Computed properties of YGaSb2 (C2221)

YGaSb2 was derived from LaGaSb2 (C2221) by replacing La by Y.

How was it computed?
PBEsol: plane-wave DFT (VASP), gave the structure
PET-OMat-S: machine-learned potential, relaxed for itself
r2SCAN: meta-GGA DFT (GPAW), relaxed for itself

Computing times, on virtual CPUs of a shared server
Method | k-points | One run
PBEsol (VASP) | 9×9×9 | not given
r2SCAN (GPAW) | 9×9×9 | 15 min on 8 CPUs
PET-OMat-S | n/a | under 1 s on 1 CPU
One run is the wall time to compute the 8-atom cell from scratch, at fixed geometry with those k-points, plus any analysis of its bands, orbitals and charges, which differs between methods.

The density of states is a broadened average over interpolated bands, and can be 20% or more from the value at the Fermi level itself. The orbitals' densities at the program's own Fermi level add up to more than the PBEsol density of states. Two such values in three are over 10% too low, and some by half.

Where are the atoms?
The crystal is orthorhombic (C2221). Its primitive cell in fractional coordinates:
a, b, c = 4.231, 4.297, 11.025 Å; α, β, γ = 90°, 78.94°, 90°
Ga 0.1569 0 0
Ga 0.8431 0.5 0
Sb 0.4054 0.25 0.1891
Sb 0.5946 0.75 0.8109
Sb 0.7504 0.25 0.4992
Sb 0.2496 0.75 0.5008
Y 0.1376 0.25 0.7249
Y 0.8624 0.75 0.2751

What does the calculation predict?
Method | Formation energy (eV/atom) | Volume per atom (Å³) | Bulk modulus (GPa) | Density of states at E_F (states/eV per atom)
PBEsol | −0.650 | 24.59 | n/a | 0.21
PET-OMat-S | −0.594 | 25.87 | 57 | n/a
r2SCAN | n/a | 25.42 | n/a | 0.17

It has no band gap in PBEsol. With 12×12×12 k-points in place of 9×9×9, PBEsol gives a density of states at E_F of 0.25 states/eV per atom.

What is known of its stability?
At 0 K, PET-OMat-S finds no imaginary vibration in a supercell of 32 atoms.